Relaxed structures: HoIn3

In HoIn3, one Ho atom in 8 was replaced by Ca, Lu or Ta. All runs used one cell of 32 atoms, in which the atoms and the lattice relaxed.

Ca substituting for Ho in HoIn3 (Pm-3m), 1 in 8, spin-polarized, relaxed in PBEsol:
{"group": "Pm-3m", "cell": {"a": 9.132}, "sites": [["Ca", "1a", 0, 0, 0], ["Ho", "1b", 0.5, 0.5, 0.5], ["Ho", "3c", 0, 0.5, 0.5], ["Ho", "3d", 0, 0, 0.5], ["In", "12i", 0, 0.2508, 0.2508], ["In", "12j", 0.2503, 0.2503, 0.5]]}
